Relaxed structures: InAl4P4As

One point defect at a time was put into InAl4P4As: Al vacancy (site 2 of 4); In-on-Al antisite (site 3 of 4); P vacancy (site 2 of 4). The perfect cell has 30 atoms. Its lattice was held, and the atoms relaxed.

InAl4P4As (Imm2), relaxed in r2SCAN+D3(BJ):
{"group": "Imm2", "cell": {"a": 3.936, "b": 3.945, "c": 27.914}, "sites": [["Al", "2b", 0, 0.5, 0.2071], ["Al", "2b", 0, 0.5, 0.3985], ["Al", "2b", 0, 0.5, 0.8029], ["Al", "2b", 0, 0.5, 0.9941], ["As", "2a", 0, 0, 0.1568], ["In", "2b", 0, 0.5, 0.5972], ["P", "2a", 0, 0, 0.3508], ["P", "2a", 0, 0, 0.5412], ["P", "2a", 0, 0, 0.7551], ["P", "2a", 0, 0, 0.9463]]}

A neutral Al vacancy (site 2 of 4) in InAl4P4As (Imm2), 30-atom cell, spin-polarized, relaxed in r2SCAN:
29
Lattice="3.962 3.9524 0 3.962 -7.9048 0 -1.981 -1.9762 -14.0184" pbc="T T T"
P 1.998 -7.903 -12.852
P 1.981 -3.952 -12.85
P 1.964 -0.002 -12.852
In 3.975 -4.046 -11.276
In -0.013 -3.858 -11.276
In 0 0 -11.214
As 3.962 -1.976 -9.666
As 4.208 -5.939 -9.466
As -0.246 -1.966 -9.466
Al 2.047 -5.914 -8.272
Al 1.915 -1.991 -8.272
P 1.981 -3.952 -6.902
P 5.935 -3.855 -6.862
P 1.989 -0.097 -6.862
Al 3.952 -3.96 -5.566
Al 0 0 -5.575
Al 3.972 0.008 -5.566
P 3.962 -5.929 -4.21
P 3.962 -1.976 -4.21
P 3.962 1.977 -4.21
Al 1.98 -1.974 -2.865
Al 5.944 -1.979 -2.865
Al 1.981 1.976 -2.859
P 1.981 -3.952 -1.519
P 5.938 -3.949 -1.51
P 1.986 -0.004 -1.51
Al 3.952 -3.953 -0.161
Al 0 0 -0.161
Al 3.972 0.001 -0.161

A neutral Al vacancy (site 2 of 4) in InAl4P4As (Imm2), 30-atom cell, spin-polarized, relaxed in PBEsol (doubtful):
29
Lattice="3.9566 3.9469 0 3.9566 -7.8939 0 -1.9783 -1.9735 -13.9719" pbc="T T T"
P 1.992 -7.891 -12.79
P 1.978 -3.947 -12.769
P 1.964 -0.003 -12.79
In 3.977 -4.081 -11.202
In -0.021 -3.813 -11.202
In 0 0 -11.159
As 3.957 -1.973 -9.61
As 4.36 -5.956 -9.321
As -0.403 -1.938 -9.321
Al 2.064 -5.95 -8.175
Al 1.893 -1.944 -8.175
P 5.942 -4.019 -6.968
P 1.972 0.072 -6.968
P 1.978 -3.947 -6.873
Al 4.002 -3.955 -5.586
Al 0 0 -5.628
Al 3.911 0.008 -5.586
P 3.958 -5.928 -4.224
P 3.957 -1.973 -4.225
P 3.955 1.981 -4.224
Al 1.974 -1.975 -2.881
Al 5.939 -1.972 -2.881
Al 1.978 1.973 -2.871
P 1.978 -3.947 -1.518
P 5.927 -3.939 -1.509
P 1.987 -0.008 -1.509
Al 3.943 -3.941 -0.155
Al 0 0 -0.163
Al 3.97 -0.006 -0.155

A neutral Al vacancy (site 2 of 4) in InAl4P4As (Imm2), 30-atom cell, spin-polarized, relaxed in r2SCAN+D3(BJ):
29
Lattice="3.9454 3.9358 0 3.9454 -7.8716 0 -1.9727 -1.9679 -13.9569" pbc="T T T"
P 1.994 -7.87 -12.789
P 1.973 -3.936 -12.786
P 1.952 -0.001 -12.789
In 3.962 -4.036 -11.219
In -0.016 -3.835 -11.219
In 0 0 -11.146
As 3.945 -1.968 -9.624
As 4.214 -5.914 -9.4
As -0.269 -1.958 -9.4
Al 2.039 -5.895 -8.236
Al 1.907 -1.977 -8.236
P 1.973 -3.936 -6.877
P 5.911 -3.866 -6.855
P 1.98 -0.07 -6.855
Al 0 0 -5.564
Al 3.939 -3.947 -5.55
Al 3.952 0.012 -5.55
P 3.943 -5.907 -4.196
P 3.945 -1.968 -4.201
P 3.947 1.971 -4.196
Al 1.973 -1.966 -2.856
Al 5.918 -1.97 -2.856
Al 1.973 1.968 -2.85
P 1.973 -3.936 -1.512
P 5.912 -3.931 -1.503
P 1.979 -0.005 -1.503
Al 3.935 -3.937 -0.157
Al 0 0 -0.158
Al 3.956 0.001 -0.157

A neutral In-on-Al antisite (site 3 of 4) in InAl4P4As (Imm2), 30-atom cell, relaxed in r2SCAN:
30
Lattice="3.962 3.9524 0 3.962 -7.9048 0 -1.981 -1.9762 -14.0184" pbc="T T T"
P 1.981 -7.905 -12.862
P 1.975 -3.948 -12.864
P 1.987 -0.005 -12.864
In 0 -3.952 -11.305
In 3.957 -3.943 -11.307
In 0.005 -0.009 -11.307
As 3.962 -5.929 -9.666
As -0.015 -1.985 -9.642
As 3.977 -1.967 -9.642
Al 1.981 -1.976 -8.268
Al 2.001 -5.944 -8.243
Al 5.923 -5.914 -8.243
P 2.095 -3.952 -6.954
P 1.867 -0.001 -6.954
P 5.943 -3.952 -6.874
Al 3.939 -7.882 -5.524
Al 3.985 -3.975 -5.524
In 3.962 0 -5.529
P 3.962 -5.929 -4.172
P 3.961 -2.086 -4.098
P 3.963 2.086 -4.098
Al 5.931 -5.911 -2.813
Al 1.981 -1.976 -2.792
Al 5.955 -1.994 -2.813
P 1.973 -3.964 -1.484
P 5.943 -3.952 -1.464
P 1.989 0.012 -1.484
Al 3.956 -3.95 -0.15
Al 0.006 -0.003 -0.15
Al 3.962 0 -0.153

A neutral In-on-Al antisite (site 3 of 4) in InAl4P4As (Imm2), 30-atom cell, relaxed in PBEsol:
30
Lattice="3.9566 3.9469 0 3.9566 -7.8939 0 -1.9783 -1.9735 -13.9719" pbc="T T T"
P 1.978 -7.894 -12.817
P 1.972 -3.942 -12.818
P 1.984 -0.005 -12.818
In 0 -3.947 -11.271
In 3.951 -3.938 -11.274
In 0.005 -0.009 -11.274
As 3.957 -5.92 -9.64
As -0.015 -1.982 -9.616
As 3.972 -1.965 -9.616
Al 1.999 -5.937 -8.215
Al 5.915 -5.904 -8.215
Al 1.978 -1.973 -8.241
P 2.089 -3.946 -6.93
P 5.935 -3.947 -6.85
P 1.868 -0.001 -6.93
Al 3.935 -7.872 -5.504
Al 3.978 -3.969 -5.504
In 3.957 0 -5.51
P 3.957 -5.92 -4.157
P 3.956 -2.079 -4.084
P 3.958 2.079 -4.084
Al 5.922 -5.903 -2.803
Al 1.978 -1.973 -2.781
Al 5.948 -1.991 -2.803
P 1.971 -3.96 -1.478
P 5.935 -3.947 -1.458
P 1.986 0.013 -1.478
Al 3.957 0 -0.152
Al 3.95 -3.944 -0.149
Al 0.006 -0.003 -0.149

A neutral In-on-Al antisite (site 3 of 4) in InAl4P4As (Imm2), 30-atom cell, relaxed in r2SCAN+D3(BJ):
30
Lattice="3.9454 3.9358 0 3.9454 -7.8716 0 -1.9727 -1.9679 -13.9569" pbc="T T T"
P 1.973 -7.872 -12.807
P 1.967 -3.931 -12.809
P 1.978 -0.005 -12.809
In 0 -3.936 -11.256
In 3.94 -3.926 -11.259
In 0.005 -0.009 -11.259
As 3.945 -5.904 -9.624
As -0.015 -1.977 -9.599
As 3.96 -1.959 -9.599
Al 1.993 -5.919 -8.206
Al 5.898 -5.888 -8.206
Al 1.973 -1.968 -8.232
P 2.086 -3.935 -6.923
P 1.859 -0.001 -6.923
P 5.918 -3.936 -6.843
Al 3.923 -7.849 -5.499
Al 3.968 -3.958 -5.499
In 3.945 0 -5.504
P 3.945 -5.904 -4.154
P 3.945 -2.077 -4.079
P 3.946 2.077 -4.079
Al 5.905 -5.886 -2.801
Al 1.973 -1.968 -2.78
Al 5.931 -1.985 -2.801
P 1.965 -3.948 -1.478
P 5.918 -3.936 -1.458
P 1.98 0.012 -1.478
Al 3.939 -3.933 -0.151
Al 0.006 -0.003 -0.151
Al 3.945 0 -0.154

A neutral P vacancy (site 2 of 4) in InAl4P4As (Imm2), 30-atom cell, spin-polarized, relaxed in r2SCAN:
29
Lattice="3.962 3.9524 0 3.962 -7.9048 0 -1.981 -1.9762 -14.0184" pbc="T T T"
P 1.996 -7.912 -12.851
P 1.966 -3.946 -12.851
P 1.981 0 -12.814
In 3.962 -3.952 -11.292
In 0.02 -3.879 -11.212
In -0.02 -0.074 -11.212
As 3.995 -5.945 -9.616
As 3.929 -1.959 -9.616
As 0 -1.976 -9.365
Al 1.981 -5.929 -8.263
Al 5.821 -6.044 -7.993
Al 2.103 -1.861 -7.993
P 2.014 -3.972 -6.878
P 5.91 -3.932 -6.878
Al 4.021 -7.795 -5.717
Al 3.903 -0.11 -5.717
Al 3.962 -3.952 -5.501
P 3.962 1.976 -4.397
P 3.979 -5.942 -4.204
P 3.945 -1.963 -4.204
Al 1.939 -1.988 -2.92
Al 5.943 -1.976 -2.868
Al 2.023 1.988 -2.92
P 5.949 -3.96 -1.528
P 1.975 -3.945 -1.528
P 1.981 0 -1.548
Al 3.962 -3.952 -0.17
Al 0 -0.006 -0.165
Al 3.962 0.006 -0.165

A neutral P vacancy (site 2 of 4) in InAl4P4As (Imm2), 30-atom cell, spin-polarized, relaxed in PBEsol:
29
Lattice="3.9566 3.9469 0 3.9566 -7.8939 0 -1.9783 -1.9735 -13.9719" pbc="T T T"
P 1.997 -7.899 -12.804
P 1.96 -3.942 -12.804
P 1.978 0 -12.761
In 3.957 -3.947 -11.257
In 0.023 -3.871 -11.166
In -0.023 -0.076 -11.166
As 4.009 -5.936 -9.577
As 3.904 -1.958 -9.577
As 0 -1.973 -9.313
Al 1.978 -5.92 -8.246
Al 2.093 -1.822 -7.925
Al 1.864 1.822 -7.925
P 2.006 -3.964 -6.864
P 5.907 -3.93 -6.864
Al 4.036 -7.789 -5.72
Al 3.877 -0.105 -5.72
Al 3.957 -3.947 -5.486
P 3.957 1.973 -4.404
P 3.978 -5.941 -4.199
P 3.935 -1.953 -4.199
Al 1.931 -1.987 -2.918
Al 5.935 -1.973 -2.868
Al 2.026 1.987 -2.918
P 5.942 -3.953 -1.526
P 1.971 -3.941 -1.526
P 1.978 0 -1.547
Al 3.957 -3.947 -0.172
Al 0.001 -0.007 -0.163
Al 3.956 0.007 -0.163

A neutral P vacancy (site 2 of 4) in InAl4P4As (Imm2), 30-atom cell, spin-polarized, relaxed in r2SCAN+D3(BJ):
29
Lattice="3.9454 3.9358 0 3.9454 -7.8716 0 -1.9727 -1.9679 -13.9569" pbc="T T T"
P 1.988 -7.878 -12.794
P 1.957 -3.929 -12.794
P 1.973 0 -12.754
In 0.022 -3.857 -11.157
In 3.945 -3.936 -11.239
In -0.022 -0.079 -11.157
As 3.984 -5.923 -9.57
As 3.907 -1.949 -9.57
As 0 -1.968 -9.306
Al 1.973 -5.904 -8.229
Al 2.098 -1.834 -7.94
Al 1.848 1.834 -7.94
P 2.005 -3.952 -6.85
P 5.886 -3.919 -6.85
Al 4.014 -7.76 -5.705
Al 3.877 -0.112 -5.705
Al 3.945 -3.936 -5.477
P 3.945 1.968 -4.391
P 3.964 -5.921 -4.189
P 3.927 -1.951 -4.189
Al 1.928 -1.98 -2.913
Al 5.918 -1.968 -2.86
Al 2.018 1.98 -2.913
P 1.967 -3.928 -1.524
P 5.924 -3.943 -1.524
P 1.973 0 -1.544
Al 3.945 -3.936 -0.17
Al 0 -0.007 -0.165
Al 3.946 0.007 -0.165
